Relaxed structures: YGa3N4

In YGa3N4, a fraction x of the N atoms was replaced by As. Every composition used one cell of 16 atoms with 8 of these sites, and the atoms and the lattice relaxed.

Y2Ga6As3N5 (Amm2), relaxed in PBEsol (VASP):
{"group": "Amm2", "cell": {"a": 7.865, "b": 6.947, "c": 9.412}, "sites": [["As", "2a", 0, 0, 0.0893], ["As", "2a", 0, 0, 0.592], ["As", "2b", 0.5, 0, 0.6263], ["Ga", "4c", 0.2749, 0, 0.4693], ["Ga", "4c", 0.3076, 0, 0.9821], ["Ga", "4e", 0.5, 0.2211, 0.2592], ["N", "2b", 0.5, 0, 0.1244], ["N", "8f", 0.292, 0.2475, 0.8706], ["Y", "4d", 0, 0.2482, 0.8323]]}

YGa3As2N2 (Pmm2), relaxed in r2SCAN (VASP):
{"group": "Pmm2", "cell": {"a": 3.588, "b": 7.999, "c": 4.957}, "sites": [["As", "1a", 0, 0, 0.8277], ["As", "1b", 0, 0.5, 0.7469], ["Ga", "1d", 0.5, 0.5, 0.4399], ["Ga", "2g", 0, 0.2749, 0.059], ["N", "2h", 0.5, 0.2842, 0.2547], ["Y", "1c", 0.5, 0, 0.358]]}

YGa3As2N2 (Pmm2), relaxed in PBEsol (VASP):
{"group": "Pmm2", "cell": {"a": 3.562, "b": 8.009, "c": 4.92}, "sites": [["As", "1a", 0, 0, 0.8236], ["As", "1b", 0, 0.5, 0.7499], ["Ga", "1d", 0.5, 0.5, 0.4373], ["Ga", "2g", 0, 0.2734, 0.0616], ["N", "2h", 0.5, 0.2834, 0.2581], ["Y", "1c", 0.5, 0, 0.3498]]}

Y2Ga6As7N (Amm2), unstable to distortion according to a learned potential, relaxed in PBEsol (VASP):
{"group": "Amm2", "cell": {"a": 9.859, "b": 8.097, "c": 8.541}, "sites": [["As", "2a", 0, 0, 0.029], ["As", "2a", 0, 0, 0.5363], ["As", "2b", 0.5, 0, 0.6918], ["As", "8f", 0.2784, 0.2346, 0.3749], ["Ga", "4c", 0.2692, 0, 0.561], ["Ga", "4c", 0.345, 0, 0.9773], ["Ga", "4e", 0.5, 0.1913, 0.2553], ["N", "2b", 0.5, 0, 0.1191], ["Y", "4d", 0, 0.2473, 0.2685]]}

YGa3As4 (Pmm2), relaxed in r2SCAN (VASP):
{"group": "Pmm2", "cell": {"a": 4.099, "b": 8.394, "c": 5.912}, "sites": [["As", "1a", 0, 0, 0.8092], ["As", "1b", 0, 0.5, 0.7316], ["As", "2h", 0.5, 0.2715, 0.2339], ["Ga", "1d", 0.5, 0.5, 0.4896], ["Ga", "2g", 0, 0.2678, 0.9989], ["Y", "1c", 0.5, 0, 0.5041]]}

YGa3As4 (Pmm2), relaxed in PBEsol (VASP):
{"group": "Pmm2", "cell": {"a": 4.08, "b": 8.367, "c": 5.899}, "sites": [["As", "1a", 0, 0, 0.8087], ["As", "1b", 0, 0.5, 0.7315], ["As", "2h", 0.5, 0.2706, 0.2344], ["Ga", "1d", 0.5, 0.5, 0.4899], ["Ga", "2g", 0, 0.2679, 0.9985], ["Y", "1c", 0.5, 0, 0.504]]}
